Crystal record: Fe2CoRu5Ga8 (I4/mmm)

This crystal was derived from FeCo3Ga4 (P4/mmm) by replacing 83.3% of the Co by Ru in an ordered pattern.

How was it computed?
Our DFT code relaxed the cell in r2SCAN, with our DFT code's soft PAW datasets, plane waves to 500 eV, Gaussian smearing of 0.1 eV. A copy was also relaxed with PBEsol (our DFT code) and the machine-learned potential MACE-MPA-0.

Computing times, on virtual CPUs of a shared AMD EPYC server
Method | k-points | One run
r2SCAN (our DFT code) | 8×8×8 | 3.5 min on 2 CPUs
r2SCAN (VASP) | 8×8×8 | not given
PBEsol (our DFT code) | 8×8×8 | 2.3 min on 2 CPUs
MACE-MPA-0 | n/a | under 1 s on 1 CPU
PBEsol+DMFT (w2dynamics) | 8×8×8 | not given
One run is the wall time to compute the 16-atom cell from scratch, at fixed geometry with those k-points, plus any analysis of its bands, orbitals and charges, which differs between methods. DMFT's k-points and times are for primitive cells, which can have fewer atoms, and one run covers its bands and all the iterations of its loop.

r2SCAN tends to overstate a metal's moments. The density of states is a broadened average over interpolated bands, and can be 20% or more from the value at the Fermi level itself. The spins were started parallel, and another order may lie lower.

Where are the atoms?
The crystal is tetragonal (I4/mmm). Its primitive cell in fractional coordinates:
a, b, c = 4.278, 4.278, 11.883 Å; α, β, γ = 100.37°, 100.37°, 90°
Fe 0.0003 0.0003 0.0005
Fe 0.4997 0.4997 0.9995
Ru 0.25 0.25 0.5
Ru 0.1202 0.1202 0.2403
Ru 0.6226 0.6226 0.2451
Ru 0.3798 0.3798 0.7597
Ru 0.8774 0.8774 0.7549
Co 0.75 0.75 0.5
Ga 0.0615 0.5615 0.123
Ga 0.5615 0.0615 0.123
Ga 0.4385 0.9385 0.877
Ga 0.9385 0.4385 0.877
Ga 0.1875 0.6875 0.3749
Ga 0.6875 0.1875 0.3749
Ga 0.3125 0.8125 0.6251
Ga 0.8125 0.3125 0.6251

What does the calculation predict?
Formation energy (eV/atom): PBEsol gives −0.262, MACE-MPA-0 gives −0.240
Spin moment per atom (μB): PBEsol gives 0.17
Volume per atom (Å³): PBEsol gives 12.78, MACE-MPA-0 gives 13.60
Density of states within 0.4 eV of E_F (states/eV per atom): PBEsol gives 0.84

Dynamical mean-field theory (PBEsol+DMFT in w2dynamics; U = 7.3 eV and J = 0.88 eV on Co d; U = 6.6 eV and J = 0.82 eV on Fe d; U = 4.7 eV and J = 0.62 eV on Ru d) describes the paramagnet at 600 K. Such results depend on U and J. The paramagnet is a metal whose quasiparticles are damped, so its mass enhancement is rough. It has a mass enhancement of 2.5 and unscreened d moments of up to 1.6 μB.

What is known of its stability?
At 0 K, MACE-MPA-0 finds it unstable, with imaginary vibration at the zone centre (down to 47i cm⁻¹). Its r2SCAN energy of mixing from FeCo3Ga4 and FeRu3Ga4 in the P4/mmm structure is +3 meV/atom.